Relaxed structures: Au5Cu3Sn8

A uniaxial stress strained Au5Cu3Sn8 along [001]. Positive strain is tensile. Indices refer to the conventional cell of the ordered crystal (P2/m). On the hexagonal axes of the simpler crystal in which Cu and Au aren't told apart, [001] is of the type <0001>. The atoms and the rest of the lattice relaxed, so that the only stress is the imposed one.

Au5Cu3Sn8 (P2/m), relaxed in vdW-DF2 (SIESTA):
{"group": "P2/m", "cell": {"a": 8.037, "b": 4.604, "c": 11.303, "beta": 90.32}, "sites": [["Au", "1a", 0, 0, 0], ["Au", "2m", 0.0019, 0, 0.2622], ["Au", "2n", 0.4961, 0.5, 0.252], ["Cu", "1c", 0, 0, 0.5], ["Cu", "1e", 0.5, 0.5, 0], ["Cu", "1h", 0.5, 0.5, 0.5], ["Sn", "2m", 0.3368, 0, 0.6113], ["Sn", "2m", 0.3408, 0, 0.1175], ["Sn", "2n", 0.1711, 0.5, 0.3887], ["Sn", "2n", 0.1734, 0.5, 0.8736]]}

Au5Cu3Sn8 (P2/m), -1% uniaxial strain along [001], relaxed in PBEsol (VASP):
{"group": "P2/m", "cell": {"a": 7.485, "b": 4.224, "c": 10.524, "beta": 90.27}, "sites": [["Au", "1a", 0, 0, 0], ["Au", "2m", 0.005, 0, 0.7406], ["Au", "2n", 0.4943, 0.5, 0.7485], ["Cu", "1c", 0, 0, 0.5], ["Cu", "1e", 0.5, 0.5, 0], ["Cu", "1h", 0.5, 0.5, 0.5], ["Sn", "2m", 0.3322, 0, 0.3858], ["Sn", "2m", 0.3378, 0, 0.8828], ["Sn", "2n", 0.172, 0.5, 0.6112], ["Sn", "2n", 0.1764, 0.5, 0.1271]]}

Au5Cu3Sn8 (P2/m), -1% uniaxial strain along [001], relaxed in vdW-DF2 (SIESTA):
{"group": "P2/m", "cell": {"a": 8.066, "b": 4.617, "c": 11.199, "beta": 90.29}, "sites": [["Au", "1a", 0, 0, 0], ["Au", "2m", 0.002, 0, 0.2622], ["Au", "2n", 0.4964, 0.5, 0.2517], ["Cu", "1c", 0, 0, 0.5], ["Cu", "1e", 0.5, 0.5, 0], ["Cu", "1h", 0.5, 0.5, 0.5], ["Sn", "2m", 0.3367, 0, 0.6116], ["Sn", "2m", 0.3407, 0, 0.1176], ["Sn", "2n", 0.1716, 0.5, 0.3882], ["Sn", "2n", 0.1733, 0.5, 0.8738]]}

Au5Cu3Sn8 (P2/m), +1% uniaxial strain along [001], relaxed in PBEsol (VASP):
{"group": "P2/m", "cell": {"a": 7.434, "b": 4.204, "c": 10.737, "beta": 90.23}, "sites": [["Au", "1a", 0, 0, 0], ["Au", "2m", 0.0048, 0, 0.7407], ["Au", "2n", 0.494, 0.5, 0.7481], ["Cu", "1c", 0, 0, 0.5], ["Cu", "1e", 0.5, 0.5, 0], ["Cu", "1h", 0.5, 0.5, 0.5], ["Sn", "2m", 0.3323, 0, 0.386], ["Sn", "2m", 0.3383, 0, 0.8829], ["Sn", "2n", 0.1714, 0.5, 0.6111], ["Sn", "2n", 0.1763, 0.5, 0.1271]]}

Au5Cu3Sn8 (P2/m), +1% uniaxial strain along [001], relaxed in vdW-DF2 (SIESTA):
{"group": "P2/m", "cell": {"a": 8.012, "b": 4.584, "c": 11.426, "beta": 90.32}, "sites": [["Au", "1a", 0, 0, 0], ["Au", "2m", 0.0021, 0, 0.2625], ["Au", "2n", 0.4962, 0.5, 0.2524], ["Cu", "1c", 0, 0, 0.5], ["Cu", "1e", 0.5, 0.5, 0], ["Cu", "1h", 0.5, 0.5, 0.5], ["Sn", "2m", 0.3366, 0, 0.611], ["Sn", "2m", 0.3409, 0, 0.1172], ["Sn", "2n", 0.1713, 0.5, 0.3889], ["Sn", "2n", 0.1733, 0.5, 0.8734]]}

Au5Cu3Sn8 (P2/m), +2% uniaxial strain along [001], relaxed in PBEsol (VASP):
{"group": "P2/m", "cell": {"a": 7.408, "b": 4.195, "c": 10.843, "beta": 90.2}, "sites": [["Au", "1a", 0, 0, 0], ["Au", "2m", 0.0048, 0, 0.7407], ["Au", "2n", 0.4939, 0.5, 0.7478], ["Cu", "1c", 0, 0, 0.5], ["Cu", "1e", 0.5, 0.5, 0], ["Cu", "1h", 0.5, 0.5, 0.5], ["Sn", "2m", 0.3324, 0, 0.3861], ["Sn", "2m", 0.3387, 0, 0.883], ["Sn", "2n", 0.171, 0.5, 0.611], ["Sn", "2n", 0.1763, 0.5, 0.1271]]}

Au5Cu3Sn8 (P2/m), +2% uniaxial strain along [001], relaxed in vdW-DF2 (SIESTA):
{"group": "P2/m", "cell": {"a": 7.994, "b": 4.566, "c": 11.539, "beta": 90.28}, "sites": [["Au", "1a", 0, 0, 0], ["Au", "2m", 0.0017, 0, 0.2626], ["Au", "2n", 0.4959, 0.5, 0.2526], ["Cu", "1c", 0, 0, 0.5], ["Cu", "1e", 0.5, 0.5, 0], ["Cu", "1h", 0.5, 0.5, 0.5], ["Sn", "2m", 0.3366, 0, 0.611], ["Sn", "2m", 0.3403, 0, 0.1174], ["Sn", "2n", 0.1714, 0.5, 0.3891], ["Sn", "2n", 0.1737, 0.5, 0.8735]]}

Au5Cu3Sn8 (P2/m), +2% uniaxial strain along [001], other dimensions held, relaxed in PBEsol (VASP):
{"group": "P2/m", "cell": {"a": 7.459, "b": 4.214, "c": 10.843, "beta": 90.26}, "sites": [["Au", "1a", 0, 0, 0], ["Au", "2m", 0.0045, 0, 0.7406], ["Au", "2n", 0.4941, 0.5, 0.7479], ["Cu", "1c", 0, 0, 0.5], ["Cu", "1e", 0.5, 0.5, 0], ["Cu", "1h", 0.5, 0.5, 0.5], ["Sn", "2m", 0.3324, 0, 0.3859], ["Sn", "2m", 0.3382, 0, 0.8827], ["Sn", "2n", 0.1714, 0.5, 0.6114], ["Sn", "2n", 0.1763, 0.5, 0.1271]]}

Au5Cu3Sn8 (P2/m), +2% uniaxial strain along [001], other dimensions held, relaxed in vdW-DF2 (SIESTA):
{"group": "P2/m", "cell": {"a": 8.038, "b": 4.6, "c": 11.539, "beta": 90.33}, "sites": [["Au", "1a", 0, 0, 0], ["Au", "2m", 0.0012, 0, 0.2628], ["Au", "2n", 0.4959, 0.5, 0.2523], ["Cu", "1c", 0, 0, 0.5], ["Cu", "1e", 0.5, 0.5, 0], ["Cu", "1h", 0.5, 0.5, 0.5], ["Sn", "2m", 0.3373, 0, 0.6111], ["Sn", "2m", 0.3403, 0, 0.1176], ["Sn", "2n", 0.1713, 0.5, 0.3887], ["Sn", "2n", 0.1732, 0.5, 0.8734]]}
